Relaxed structures: LaAu2Zn2

Films of LaAu2Zn2 with (100) faces were cut to different thicknesses. Each has the bulk's composition, and bare surfaces. Indices refer to the conventional cell of the ordered crystal (I4/mmm). The in-plane lattice was held at the bulk's, and all atoms relaxed.

The (100) surface of LaAu2Zn2 (I4/mmm), 4.1 Å film, relaxed in r2SCAN:
10
Lattice="4.1532 0 0 0 12.094 0 0 0 15.0387" pbc="T T F"
Au 2.077 1.431 6.342
Au 2.077 10.663 6.342
Zn 0 3.06 6.583
Zn 0 9.034 6.583
La 2.077 6.047 7.035
La 0 0 8.004
Zn 2.077 2.987 8.456
Zn 2.077 9.107 8.456
Au 0 4.616 8.697
Au 0 7.478 8.697

The (100) surface of LaAu2Zn2 (I4/mmm), 4.1 Å film, relaxed in PBEsol:
10
Lattice="4.0772 0 0 0 12.1888 0 0 0 15.0387" pbc="T T F"
Au 2.039 1.403 6.358
Au 2.039 10.785 6.358
Zn 0 3.054 6.628
Zn 0 9.135 6.628
La 2.039 6.094 7.023
La 0 0 8.016
Zn 2.039 3.04 8.411
Zn 2.039 9.148 8.411
Au 0 4.691 8.681
Au 0 7.498 8.681

The (100) surface of LaAu2Zn2 (I4/mmm), 6.1 Å film, relaxed in r2SCAN:
15
Lattice="4.1532 0 0 0 12.094 0 0 0 17.0774" pbc="T T F"
Zn 0 2.998 6.527
Zn 0 9.096 6.527
Au 2.077 1.409 6.582
Au 2.077 10.685 6.582
La 2.077 6.047 6.667
La 0 0 8.539
Zn 2.077 3.107 8.539
Au 0 4.67 8.539
Au 0 7.424 8.539
Zn 2.077 8.987 8.539
La 2.077 6.047 10.41
Au 2.077 1.409 10.495
Au 2.077 10.685 10.495
Zn 0 2.998 10.551
Zn 0 9.096 10.551

The (100) surface of LaAu2Zn2 (I4/mmm), 6.1 Å film, relaxed in PBEsol:
15
Lattice="4.0772 0 0 0 12.1888 0 0 0 17.0774" pbc="T T F"
Au 2.039 1.385 6.603
Zn 0 3.014 6.573
Zn 0 9.175 6.573
Au 2.039 10.803 6.603
La 2.039 6.094 6.68
La 0 0 8.539
Zn 2.039 3.116 8.539
Au 0 4.73 8.539
Au 0 7.459 8.539
Zn 2.039 9.073 8.539
La 2.039 6.094 10.398
Au 2.039 1.385 10.474
Zn 0 3.014 10.505
Zn 0 9.175 10.505
Au 2.039 10.803 10.474

The (100) surface of LaAu2Zn2 (I4/mmm), 8.2 Å film, relaxed in r2SCAN:
20
Lattice="4.1532 0 0 0 12.094 0 0 0 19.1161" pbc="T T F"
Zn 0 2.993 6.48
Zn 0 9.101 6.48
Au 2.077 1.412 6.558
La 2.077 6.047 6.593
Au 2.077 10.682 6.558
Au 0 4.661 8.448
Au 0 7.433 8.448
La 0 0 8.545
Zn 2.077 3.039 8.629
Zn 2.077 9.055 8.629
Zn 0 3.008 10.487
Zn 0 9.086 10.487
La 2.077 6.047 10.571
Au 2.077 1.386 10.668
Au 2.077 10.708 10.668
La 0 0 12.523
Zn 2.077 3.054 12.636
Au 0 4.635 12.558
Au 0 7.459 12.558
Zn 2.077 9.04 12.636

The (100) surface of LaAu2Zn2 (I4/mmm), 8.2 Å film, relaxed in PBEsol:
20
Lattice="4.0772 0 0 0 12.1888 0 0 0 19.1161" pbc="T T F"
Au 2.039 1.391 6.569
Zn 0 3.016 6.562
Zn 0 9.173 6.562
Au 2.039 10.798 6.569
La 2.039 6.094 6.654
La 0 0 8.512
Au 0 4.724 8.506
Au 0 7.465 8.506
Zn 2.039 3.059 8.6
Zn 2.039 9.13 8.6
Zn 0 3.036 10.517
Zn 0 9.153 10.517
Au 2.039 1.37 10.61
La 2.039 6.094 10.604
Au 2.039 10.818 10.61
La 0 0 12.462
Au 0 4.704 12.547
Au 0 7.485 12.547
Zn 2.039 3.078 12.555
Zn 2.039 9.11 12.555
